Relaxed structures: SrO

In SrO, every O atom was replaced by S or Se. Each began in the structure of SrO, and the atoms and the lattice relaxed within its symmetry.

SrSe (Fm-3m), relaxed in SCAN (VASP):
{"group": "Fm-3m", "cell": {"a": 6.269}, "sites": [["Se", "4a", 0, 0, 0], ["Sr", "4b", 0, 0, 0.5]]}

SrSe (Fm-3m), relaxed in PBE+D3 (CP2K):
{"group": "Fm-3m", "cell": {"a": 6.26}, "sites": [["Se", "4a", 0, 0, 0], ["Sr", "4b", 0, 0, 0.5]]}
